Computed properties of Y3Pd2Mg4 (C2/m)

Y3Pd2Mg4 was derived from Y3Pd2Zn4 (C2/m) by replacing Zn by Mg.

Method
We optimised the atoms and lattice with plane-wave r2SCAN in VASP, keeping the symmetry. For comparison we relaxed it with PBEsol (VASP) and the machine-learned potential PET-OMAD-S.

Computing times, on virtual CPUs of a shared Intel Xeon server
Method | k-points | One run
r2SCAN (VASP) | 8×8×4 | not given
r2SCAN (GPAW) | 8×8×4 | 21 min on 8 CPUs
PBEsol (VASP) | 8×8×4 | not given
PET-OMAD-S | n/a | under 1 s on 1 CPU
One run is the wall time to compute the 9-atom cell from scratch, at fixed geometry with those k-points, plus any analysis of its bands, orbitals and charges, which differs between methods.

The cell's proportions changed by 58% as it relaxed. The density of states is a broadened average over interpolated bands, and can be 20% or more from the value at the Fermi level itself.

Structure
The crystal is monoclinic (C2/m). Its primitive cell in extended XYZ format, in Å:
9
Lattice="7.1269 -1.9363 -0.4487 7.1269 1.9363 -0.4487 -5.4125 0 8.115" pbc="T T T"
Mg 12.184 0 1.65
Mg -3.343 0 5.567
Mg -0.793 0 7.696
Mg 9.634 0 -0.478
Y 0 0 0
Y 2.155 0 2.808
Y 6.687 0 4.41
Pd 1.683 0 5.601
Pd 7.158 0 1.617

Stability
At 0 K, PET-OMAD-S finds no imaginary vibration in a supercell of 36 atoms.

Properties
Property | r2SCAN | PBEsol | PET-OMAD-S
Formation energy (eV/atom) | −0.452 | −0.421 | −0.418
Volume per atom (Å³) | 23.84 | 23.28 | 23.32
Bulk modulus (GPa) | n/a | n/a | 50
Density of states at E_F (states/eV per atom) | 0.53 | 0.60 | n/a

It has no band gap in r2SCAN.